Mg2Cd3ZnS6 (C222)

This crystal was built from Mg2Cd3ZnTe6 (C222; itself made from MgCdTe2 by substitution) by replacing Te by S.

Method
r2SCAN: meta-GGA DFT (our DFT code), gave the structure
HSE06: hybrid DFT (our DFT code), at the r2SCAN geometry

Computing times, on virtual CPUs of a shared AMD EPYC server
Method | k-points | One run
r2SCAN (our DFT code) | 5×5×5 | 2.1 min on 1 CPU
GLLB-SC (GPAW) | 5×5×5 | not given
HSE06 (our DFT code) | 3×3×3 | 61 s on 2 CPUs
One run is the wall time to compute the 12-atom cell from scratch, at fixed geometry with those k-points, plus any analysis of its bands, orbitals and charges, which differs between methods.

The formation energy's elemental references include the S8 molecule. For the thermal conductivity, force constants were fitted to randomly displaced supercells, with k-meshes of their own, for the phonons' Boltzmann equation with three-phonon, four-phonon and isotope scattering. The crystal is perfect, ordered and at its 0 K volume, and conduction and scattering by electrons are left out. With r2SCAN or PBEsol, half of about 90 measured crystals came within a fifth and nine in ten within a factor of 2, not counting the softest and most anharmonic, for which no value is given. A random alloy can conduct several times less than an ordered one, and tens of times less if its masses differ widely. A learned potential lacks long-range dipole forces, and is typically 10 to 25% from DFT.

Structure
The crystal is orthorhombic (C222). Its primitive cell in fractional coordinates:
a, b, c = 9.048, 9.048, 5.722 Å; α, β, γ = 90°, 90°, 143.14°
Mg 0.3346 0.6654 0.5
Mg 0.6654 0.3346 0.5
Zn 0 0 0.5
Cd 0.8355 0.1645 0
Cd 0.5 0.5 0
Cd 0.1645 0.8355 0
S 0 0.5 0.2615
S 0.1627 0.3231 0.7293
S 0.6769 0.8373 0.2707
S 0.8373 0.6769 0.7293
S 0.3231 0.1627 0.2707
S 0.5 0 0.7385

Properties
Method | Band gap (eV) | Formation energy (eV/atom) | Volume per atom (Å³) | Mean lattice thermal conductivity at 300 K (W/(m K))
r2SCAN | 2.40 | −1.126 | 23.42 | 9.01
HSE06 | 2.95 | n/a | n/a | n/a

In r2SCAN the gap is direct; the valence edge is mainly S p; the conduction edge is mainly Cd s and S s. LDA in the program GPAW disagrees on the band gap, giving 1.62 eV. Local-orbital LDA in the program CP2K disagrees on the band gap, giving 1.65 eV.

Stability
At 0 K, r2SCAN finds no imaginary vibration at the zone centre.